Crystal record: MnAlSi (I4/mmm)

MnAlSi was modelled from MnGaSi (I4/mmm) by replacing Ga by Al.

We optimised the atoms and lattice with plane-wave r2SCAN in our DFT code, keeping the symmetry. We then ran PBEsol+SOC (VASP) on the result. For comparison we relaxed it with the hybrid HSE06 (our DFT code) and PBEsol (our DFT code).

Computing times, on virtual CPUs of a shared AMD EPYC server
Method | k-points | One run
r2SCAN (our DFT code) | 12×12×12 | 54 s on 1 CPU
PBEsol (our DFT code) | 12×12×12 | 36 s on 1 CPU
PBEsol+SOC (VASP) | 12×12×12 | not given
MGGAC (VASP) | 12×12×12 | not given
r2SCAN (our DFT code, second run) | 12×12×12 | 30 s on 1 CPU
HSE06 (our DFT code) | 10×10×10 | 32 s on 8 CPUs
HSE12s (our DFT code) | 10×10×10 | 35 s on 8 CPUs
RPA@r2SCAN (VASP) | n/a | not given
PBEsol+DMFT (w2dynamics) | 12×12×12 | not given
One run is the wall time to compute the 6-atom cell from scratch, at fixed geometry with those k-points, plus any analysis of its bands, orbitals and charges, which differs between methods. The RPA's time for a cell covers about twenty starts of its program, on the primitive cell and several k-meshes, which count as one run. DMFT's k-points and times are for primitive cells, which can have fewer atoms, and one run covers its bands and all the iterations of its loop.

The properties listed below are for a state with no moment on Mn. The formation energy's elemental references include antiferromagnetic fcc Mn. HSE06 tends to make a metal's bands too wide and its moments too large, so a GGA is often nearer to measurement. The density of states is a broadened average over interpolated bands, and can be 20% or more from the value at the Fermi level itself.

data_MnAlSi
_symmetry_space_group_name_H-M 'I4/mmm'
_symmetry_Int_Tables_number 139
_cell_length_a 2.93
_cell_length_b 2.93
_cell_length_c 18.697
_cell_angle_alpha 90
_cell_angle_beta 90
_cell_angle_gamma 90
loop_
_atom_site_label
_atom_site_fract_x
_atom_site_fract_y
_atom_site_fract_z
Si1 0 0 0.2879
Mn1 0 0 0.1552
Al1 0 0 0.4272

Property | Method and value
Formation energy (eV/atom) | r2SCAN gives −0.154, HSE06 gives 0.226, PBEsol gives −0.345
Volume per atom (Å³) | r2SCAN gives 13.37, HSE06 gives 13.21, PBEsol gives 13.33
Density of states at E_F (states/eV per atom) | r2SCAN gives 0.61, HSE06 gives 0.22, PBEsol gives 0.80, PBEsol+SOC gives 0.75
Highest phonon at Γ (cm⁻¹) | r2SCAN gives 488, HSE06 gives 517, PBEsol gives 469

It has no band gap in r2SCAN, and the states at the Fermi level are mainly Mn d. It has none in HSE06 or HSE12s either. Dynamical mean-field theory (PBEsol+DMFT in w2dynamics; U = 6 eV and J = 0.76 eV on Mn d) describes the paramagnet at 600 K. Such results depend on U and J. The paramagnet is a Fermi liquid. It has a mass enhancement of 1.3 and no large unscreened d moment.

At 0 K, r2SCAN finds no imaginary vibration at the zone centre, though PBEsol finds it unstable against strain. The RPA's numerical error is about 5 meV per atom in a crystal with a clear gap and 15 in one without, or at times three times that, so it doesn't resolve smaller differences. Its formation energies count from magnetic elements whose own energies can be 0.1 to 0.2 eV per atom off. In RPA@r2SCAN (VASP), at the r2SCAN geometry, this crystal's formation energy from the elements is −0.228 eV/atom.